Relaxed structures: Ag2CuAl

The Al and Cu atoms of Ag2CuAl were arranged in different patterns on the sites that they share. All patterns used one cell of 16 atoms with 8 of these sites, and the atoms and the lattice relaxed.

Ag2CuAl (Cm), Cm order with 100% unlike pairs, relaxed in r2SCAN (VASP):
{"group": "Cm", "cell": {"a": 9.574, "b": 2.978, "c": 4.552, "beta": 111.16}, "sites": [["Ag", "2a", 0.0125, 0.5, 0.5358], ["Ag", "2a", 0.237, 0.5, 0.2125], ["Al", "2a", 0.2657, 0, 0.7364], ["Cu", "2a", 0.4847, 0.5, 0.0153]]}

Ag2CuAl (Cm), Cm order with 100% unlike pairs, relaxed in PBEsol (VASP):
{"group": "Cm", "cell": {"a": 9.459, "b": 2.986, "c": 4.501, "beta": 111.18}, "sites": [["Ag", "2a", 0.0115, 0.5, 0.5347], ["Ag", "2a", 0.2377, 0.5, 0.2125], ["Al", "2a", 0.2647, 0, 0.7357], ["Cu", "2a", 0.4862, 0.5, 0.0171]]}

Ag2CuAl (P2/m), relaxed in r2SCAN (VASP):
{"group": "P2/m", "cell": {"a": 4.53, "b": 2.918, "c": 9.225, "beta": 95.05}, "sites": [["Ag", "2m", 0.2949, 0, 0.8674], ["Ag", "2n", 0.2657, 0.5, 0.5955], ["Al", "2m", 0.2246, 0, 0.3308], ["Cu", "2n", 0.2029, 0.5, 0.1073]]}

Ag2CuAl (P2/m), relaxed in PBEsol (VASP):
{"group": "P2/m", "cell": {"a": 4.483, "b": 2.913, "c": 9.149, "beta": 94.89}, "sites": [["Ag", "2m", 0.2929, 0, 0.8662], ["Ag", "2n", 0.2651, 0.5, 0.5955], ["Al", "2m", 0.2255, 0, 0.3309], ["Cu", "2n", 0.2059, 0.5, 0.1056]]}

Ag2CuAl (C2/c), relaxed in PBEsol (VASP):
{"group": "C2/c", "cell": {"a": 9.354, "b": 5.618, "c": 9.336, "beta": 104.32}, "sites": [["Ag", "8f", 0.0731, 0.13, 0.1355], ["Ag", "8f", 0.0739, 0.3657, 0.6309], ["Al", "8f", 0.1832, 0.3918, 0.3804], ["Cu", "8f", 0.1852, 0.1206, 0.8884]]}

Ag2CuAl (Cm), Cm order with 50% unlike pairs, relaxed in r2SCAN (VASP):
{"group": "Cm", "cell": {"a": 9.127, "b": 5.819, "c": 9.683, "beta": 109.01}, "sites": [["Ag", "2a", 0.0138, 0.5, 0.004], ["Ag", "2a", 0.0267, 0, 0.0104], ["Ag", "2a", 0.1022, 0.5, 0.7427], ["Ag", "2a", 0.1117, 0, 0.7461], ["Ag", "4b", 0.1498, 0.257, 0.2742], ["Ag", "4b", 0.4705, 0.2503, 0.4715], ["Al", "2a", 0.2376, 0, 0.5165], ["Al", "2a", 0.3714, 0, 0.2128], ["Al", "4b", 0.3652, 0.2581, 0.7658], ["Cu", "2a", 0.2496, 0.5, 0.5364], ["Cu", "2a", 0.3784, 0.5, 0.2174], ["Cu", "4b", 0.2636, 0.2631, 0.9929]]}

Ag2CuAl (Cm), Cm order with 50% unlike pairs, relaxed in PBEsol (VASP):
{"group": "Cm", "cell": {"a": 9.081, "b": 5.804, "c": 9.484, "beta": 107.74}, "sites": [["Ag", "2a", 0.0069, 0.5, 0.0001], ["Ag", "2a", 0.0215, 0, 0.007], ["Ag", "2a", 0.111, 0.5, 0.7463], ["Ag", "2a", 0.1217, 0, 0.7504], ["Ag", "4b", 0.1504, 0.258, 0.2693], ["Ag", "4b", 0.4674, 0.2496, 0.4771], ["Al", "2a", 0.2277, 0, 0.5094], ["Al", "2a", 0.3765, 0, 0.2182], ["Al", "4b", 0.3702, 0.2588, 0.7604], ["Cu", "2a", 0.2405, 0.5, 0.5287], ["Cu", "2a", 0.3856, 0.5, 0.2243], ["Cu", "4b", 0.261, 0.2655, 0.9984]]}
